Trigonal SbVSe4 from first principles

This crystal was derived from BiVSe4 (P3m1; itself made from SnS2 by substitution) by replacing Bi by Sb.

Method
We optimised the atoms and lattice with plane-wave PBE+D3(BJ) in VASP, keeping the symmetry.

Computing times, on virtual CPUs of a shared server
Method | k-points | One run
PBE+D3(BJ) (VASP) | 11×11×3 | 2.6 min on 4 CPUs
r2SCAN+rVV10 (VASP) | 11×11×3 | 13 min on 8 CPUs
One run is the wall time to compute the 6-atom cell from scratch, at fixed geometry with those k-points, plus any analysis of its bands, orbitals and charges, which differs between methods.

A machine-learned potential finds that this structure, once disturbed, distorts and gains at least 12 meV per atom. The density of states is a broadened average over interpolated bands, and can be 20% or more from the value at the Fermi level itself. The spins were started parallel, and another order may lie lower.

Structure
data_SbVSe4
_symmetry_space_group_name_H-M 'P3m1'
_symmetry_Int_Tables_number 156
_cell_length_a 3.623
_cell_length_b 3.623
_cell_length_c 11.995
_cell_angle_alpha 90
_cell_angle_beta 90
_cell_angle_gamma 120
loop_
_atom_site_label
_atom_site_fract_x
_atom_site_fract_y
_atom_site_fract_z
V1 0.6667 0.3333 0.1262
Se1 0.6667 0.3333 0.7703
Se2 0.3333 0.6667 0.2461
Se3 0 0 0.0059
Se4 0 0 0.4774
Sb1 0.3333 0.6667 0.624

Properties
Property | PBE+D3(BJ)
Formation energy (eV/atom) | −0.332
Spin moment per atom (μB) | 0.18
Volume per atom (Å³) | 22.73
Density of states at E_F (states/eV per atom) | 0.58

It has no band gap in PBE+D3(BJ), and the states at the Fermi level are mainly V d and Se p. Local-orbital LDA in the program CP2K has no result, as it didn't converge within the allowed steps.